Orthorhombic Hf3ZrC3As from first principles

Hf3ZrC3As was derived from Hf3ZrC3N (Pmmm; itself made from HfC by substitution) by replacing N by As.

r2SCAN: meta-GGA DFT (VASP), gave the structure
PBE: plane-wave DFT (VASP), relaxed for itself
MACE-MPA-0: machine-learned potential, relaxed for itself

Computing times, on virtual CPUs of a shared server
Method | k-points | One run
r2SCAN (VASP) | 12×9×6 | not given
r2SCAN (GPAW) | 12×9×6 | 19 min on 8 CPUs
PBE (VASP) | 12×9×6 | not given
rSCAN (VASP) | 12×9×6 | not given
MACE-MPA-0 | n/a | under 1 s on 1 CPU
One run is the wall time to compute the 8-atom cell from scratch, at fixed geometry with those k-points, plus any analysis of its bands, orbitals and charges, which differs between methods.

The density of states is a broadened average over interpolated bands, and can be 20% or more from the value at the Fermi level itself. The formation energy's elemental references include diamond-cubic C.

data_Hf3ZrC3As
_symmetry_space_group_name_H-M 'Pmmm'
_symmetry_Int_Tables_number 47
_cell_length_a 3.376
_cell_length_b 4.914
_cell_length_c 6.941
_cell_angle_alpha 90
_cell_angle_beta 90
_cell_angle_gamma 90
loop_
_atom_site_label
_atom_site_fract_x
_atom_site_fract_y
_atom_site_fract_z
C1 0.5 0 0.259
C2 0 0.5 0.5
As1 0 0.5 0
Zr1 0 0 0
Hf1 0.5 0.5 0.2837
Hf2 0 0 0.5

At 0 K, MACE-MPA-0 finds a vibration that is very soft or unstable.

Formation energy (eV/atom): r2SCAN gives −0.948, PBE gives −0.787, MACE-MPA-0 gives −0.795
Volume per atom (Å³): r2SCAN gives 14.39, PBE gives 14.51, MACE-MPA-0 gives 14.45
Bulk modulus (GPa): MACE-MPA-0 gives 193
Density of states at E_F (states/eV per atom): r2SCAN gives 0.21, PBE gives 0.23

It has no band gap in r2SCAN.